Relaxed structures: WMoS4

A uniaxial stress strained a sheet of WMoS4 along a shortest lattice vector. Positive strain is tensile. The atoms and the rest of the lattice relaxed, so that the only stress is the imposed one.

A sheet of WMoS4, +0.8% uniaxial strain along a shortest lattice vector, relaxed in PBEsol:
6
Lattice="0 -5.4362 0 3.1691 0 0 0 0 16.1353" pbc="T T F"
S 1.585 -4.531 6.509
S 0 -1.813 6.509
Mo 0 -5.43 8.068
W 1.585 -2.721 8.068
S 1.585 -4.531 9.626
S 0 -1.813 9.626

A sheet of WMoS4, +1.6% uniaxial strain along a shortest lattice vector, relaxed in PBEsol:
6
Lattice="0 -5.4264 0 3.1942 0 0 0 0 16.1353" pbc="T T F"
S 1.597 -4.524 6.513
S 0 -1.811 6.512
Mo 0 -5.418 8.068
W 1.597 -2.713 8.068
S 1.597 -4.524 9.623
S 0 -1.811 9.623

A sheet of WMoS4, +3.2% uniaxial strain along a shortest lattice vector, relaxed in PBEsol:
6
Lattice="0 -5.4056 0 3.2445 0 0 0 0 16.1353" pbc="T T F"
S 1.622 -4.508 6.519
S 0 -1.807 6.519
Mo 0 -5.393 8.068
W 1.622 -2.698 8.068
S 1.622 -4.508 9.616
S 0 -1.807 9.616

A sheet of WMoS4, +3.2% uniaxial strain along a shortest lattice vector, other dimensions held, relaxed in PBEsol:
6
Lattice="0 -5.4459 0 3.2445 0 0 0 0 16.1353" pbc="T T F"
S 1.622 -4.541 6.523
S 0 -1.82 6.523
Mo 0 -5.435 8.068
W 1.622 -2.721 8.068
S 1.622 -4.541 9.612
S 0 -1.82 9.612
